Monoclinic V2PAsS6 from first principles

The starting structure is that of VPS3 (C2/m), with half of the P replaced by As in one ordered arrangement.

PBE+D3(BJ): plane-wave DFT (VASP), gave the structure

Computing times, on virtual CPUs of a shared server
Method | k-points | One run
PBE+D3(BJ) (VASP) | 7×7×6 | 3.3 min on 16 CPUs
One run is the wall time to compute the 10-atom cell from scratch, at fixed geometry with those k-points, plus any analysis of its bands, orbitals and charges, which differs between methods.

The density of states is a broadened average over interpolated bands, and can be 20% or more from the value at the Fermi level itself. The formation energy's elemental references include orthorhombic P and the S8 molecule. Bulk V2PAsS6 was computed with parallel spins. At its relaxed geometry under PBE+D3(BJ), one antiparallel start ends about 45 meV per magnetic atom higher, and no other order was tried. The k-mesh alone can make changes of about 3% in the density of states, so its trend here is hardly resolved.

data_V2PAsS6
_symmetry_space_group_name_H-M 'Cm'
_symmetry_Int_Tables_number 8
_cell_length_a 5.965
_cell_length_b 10.637
_cell_length_c 6.451
_cell_angle_alpha 90
_cell_angle_beta 109.52
_cell_angle_gamma 90
loop_
_atom_site_label
_atom_site_fract_x
_atom_site_fract_y
_atom_site_fract_z
P1 0.95 0 0.8664
S1 0.2401 0 0.7586
S2 0.6805 0 0.2071
S3 0.2462 0.3411 0.741
S4 0.2783 0.1976 0.2266
V1 0.4943 0.1756 0.9855
As1 0.0916 0 0.2617

Formation energy (eV/atom): PBE+D3(BJ) gives −0.565
Spin moment per atom (μB): PBE+D3(BJ) gives 0.40
Volume per atom (Å³): PBE+D3(BJ) gives 19.29
Density of states at E_F (states/eV per atom): PBE+D3(BJ) gives 0.51

It has no band gap in PBE+D3(BJ), and the states at the Fermi level are mainly V d.